Relaxed structures: CsK2TlCl4

In CsK2TlCl4, every K atom was replaced by Na, Rb or Ag. Each began in the structure of CsK2TlCl4, and the atoms and the lattice relaxed within its symmetry.

CsK2TlCl4 (P2/m), relaxed in r2SCAN+D4 (our DFT code):
{"group": "P2/m", "cell": {"a": 7.887, "b": 4.55, "c": 8.017, "beta": 109.06}, "sites": [["Cl", "2m", 0.2547, 0, 0.7345], ["Cl", "2n", 0.2683, 0.5, 0.2732], ["Cs", "1a", 0, 0, 0], ["K", "1f", 0, 0.5, 0.5], ["K", "1g", 0.5, 0, 0.5], ["Tl", "1e", 0.5, 0.5, 0]]}

CsK2TlCl4 (P2/m), relaxed in B3PW91 (VASP):
{"group": "P2/m", "cell": {"a": 8.065, "b": 4.657, "c": 8.113, "beta": 109.29}, "sites": [["Cl", "2m", 0.2547, 0, 0.7373], ["Cl", "2n", 0.2664, 0.5, 0.2694], ["Cs", "1a", 0, 0, 0], ["K", "1f", 0, 0.5, 0.5], ["K", "1g", 0.5, 0, 0.5], ["Tl", "1e", 0.5, 0.5, 0]]}

CsNa2TlCl4 (P2/m), relaxed in PBEsol (our DFT code):
{"group": "P2/m", "cell": {"a": 7.366, "b": 4.24, "c": 7.685, "beta": 108.49}, "sites": [["Cl", "2m", 0.2475, 0, 0.7114], ["Cl", "2n", 0.2763, 0.5, 0.2968], ["Cs", "1a", 0, 0, 0], ["Na", "1f", 0, 0.5, 0.5], ["Na", "1g", 0.5, 0, 0.5], ["Tl", "1e", 0.5, 0.5, 0]]}

CsNa2TlCl4 (P2/m), relaxed in HSE06 (VASP):
{"group": "P2/m", "cell": {"a": 7.503, "b": 4.324, "c": 7.807, "beta": 108.59}, "sites": [["Cl", "2m", 0.2457, 0, 0.7096], ["Cl", "2n", 0.2752, 0.5, 0.2976], ["Cs", "1a", 0, 0, 0], ["Na", "1f", 0, 0.5, 0.5], ["Na", "1g", 0.5, 0, 0.5], ["Tl", "1e", 0.5, 0.5, 0]]}

CsNa2TlCl4 (P2/m), relaxed in LDA (SIESTA):
{"group": "P2/m", "cell": {"a": 7.204, "b": 4.143, "c": 7.528, "beta": 108.43}, "sites": [["Cl", "2m", 0.2463, 0, 0.7077], ["Cl", "2n", 0.2777, 0.5, 0.2997], ["Cs", "1a", 0, 0, 0], ["Na", "1f", 0, 0.5, 0.5], ["Na", "1g", 0.5, 0, 0.5], ["Tl", "1e", 0.5, 0.5, 0]]}

CsRb2TlCl4 (P2/m), relaxed in PBEsol (our DFT code):
{"group": "P2/m", "cell": {"a": 8.051, "b": 4.654, "c": 8.059, "beta": 109.4}, "sites": [["Cl", "2m", 0.2596, 0, 0.7499], ["Cl", "2n", 0.2635, 0.5, 0.2569], ["Cs", "1a", 0, 0, 0], ["Rb", "1f", 0, 0.5, 0.5], ["Rb", "1g", 0.5, 0, 0.5], ["Tl", "1e", 0.5, 0.5, 0]]}

CsRb2TlCl4 (P2/m), relaxed in HSE06 (VASP):
{"group": "P2/m", "cell": {"a": 8.217, "b": 4.751, "c": 8.227, "beta": 109.42}, "sites": [["Cl", "2m", 0.2577, 0, 0.7479], ["Cl", "2n", 0.2622, 0.5, 0.2579], ["Cs", "1a", 0, 0, 0], ["Rb", "1f", 0, 0.5, 0.5], ["Rb", "1g", 0.5, 0, 0.5], ["Tl", "1e", 0.5, 0.5, 0]]}

CsRb2TlCl4 (P2/m), relaxed in LDA (SIESTA):
{"group": "P2/m", "cell": {"a": 7.848, "b": 4.55, "c": 7.886, "beta": 109.44}, "sites": [["Cl", "2m", 0.2593, 0, 0.7487], ["Cl", "2n", 0.2638, 0.5, 0.2582], ["Cs", "1a", 0, 0, 0], ["Rb", "1f", 0, 0.5, 0.5], ["Rb", "1g", 0.5, 0, 0.5], ["Tl", "1e", 0.5, 0.5, 0]]}

CsAg2TlCl4 (P2/m), relaxed in PBEsol (our DFT code):
{"group": "P2/m", "cell": {"a": 7.214, "b": 4.2, "c": 7.372, "beta": 108.77}, "sites": [["Ag", "1f", 0, 0.5, 0.5], ["Ag", "1g", 0.5, 0, 0.5], ["Cl", "2m", 0.242, 0, 0.6974], ["Cl", "2n", 0.2742, 0.5, 0.3118], ["Cs", "1a", 0, 0, 0], ["Tl", "1e", 0.5, 0.5, 0]]}

CsAg2TlCl4 (P2/m), relaxed in LDA (GPAW) (doubtful: it relaxed to a cell whose proportions differ from the given one's by over 8%):
{"group": "P2/m", "cell": {"a": 6.893, "b": 4.264, "c": 7.225, "beta": 108.68}, "sites": [["Ag", "1f", 0, 0.5, 0.5], ["Ag", "1g", 0.5, 0, 0.5], ["Cl", "2m", 0.2575, 0, 0.7037], ["Cl", "2n", 0.2619, 0.5, 0.317], ["Cs", "1a", 0, 0, 0], ["Tl", "1e", 0.5, 0.5, 0]]}

CsAg2TlCl4 (P2/m), relaxed in r2SCAN+D4 (our DFT code):
{"group": "P2/m", "cell": {"a": 7.315, "b": 4.214, "c": 7.543, "beta": 108.72}, "sites": [["Ag", "1f", 0, 0.5, 0.5], ["Ag", "1g", 0.5, 0, 0.5], ["Cl", "2m", 0.2411, 0, 0.6997], ["Cl", "2n", 0.2762, 0.5, 0.3086], ["Cs", "1a", 0, 0, 0], ["Tl", "1e", 0.5, 0.5, 0]]}

CsAg2TlCl4 (P2/m), held on the lattice of CsK2TlCl4, relaxed in r2SCAN (our DFT code):
{"group": "P2/m", "cell": {"a": 7.924, "b": 4.573, "c": 8.047, "beta": 109.09}, "sites": [["Ag", "1f", 0, 0.5, 0.5], ["Ag", "1g", 0.5, 0, 0.5], ["Cl", "2m", 0.3487, 0, 0.7274], ["Cl", "2n", 0.1925, 0.5, 0.3199], ["Cs", "1a", 0, 0, 0], ["Tl", "1e", 0.5, 0.5, 0]]}

CsAg2TlCl4 (P2/m), held on the lattice of CsK2TlCl4, relaxed in PBEsol (our DFT code):
{"group": "P2/m", "cell": {"a": 7.851, "b": 4.532, "c": 7.918, "beta": 109.22}, "sites": [["Ag", "1f", 0, 0.5, 0.5], ["Ag", "1g", 0.5, 0, 0.5], ["Cl", "2m", 0.3611, 0, 0.7289], ["Cl", "2n", 0.1849, 0.5, 0.3183], ["Cs", "1a", 0, 0, 0], ["Tl", "1e", 0.5, 0.5, 0]]}

CsAg2TlCl4 (P2/m), held on the lattice of CsK2TlCl4, relaxed in HSE06 (VASP):
{"group": "P2/m", "cell": {"a": 8.016, "b": 4.628, "c": 8.074, "beta": 109.27}, "sites": [["Ag", "1f", 0, 0.5, 0.5], ["Ag", "1g", 0.5, 0, 0.5], ["Cl", "2m", 0.3647, 0, 0.7314], ["Cl", "2n", 0.1754, 0.5, 0.3103], ["Cs", "1a", 0, 0, 0], ["Tl", "1e", 0.5, 0.5, 0]]}

CsAg2TlCl4 (P2/m), held on the lattice of CsK2TlCl4, relaxed in LDA (SIESTA):
{"group": "P2/m", "cell": {"a": 7.651, "b": 4.426, "c": 7.746, "beta": 109.24}, "sites": [["Ag", "1f", 0, 0.5, 0.5], ["Ag", "1g", 0.5, 0, 0.5], ["Cl", "2m", 0.3117, 0, 0.719], ["Cl", "2n", 0.2219, 0.5, 0.3303], ["Cs", "1a", 0, 0, 0], ["Tl", "1e", 0.5, 0.5, 0]]}
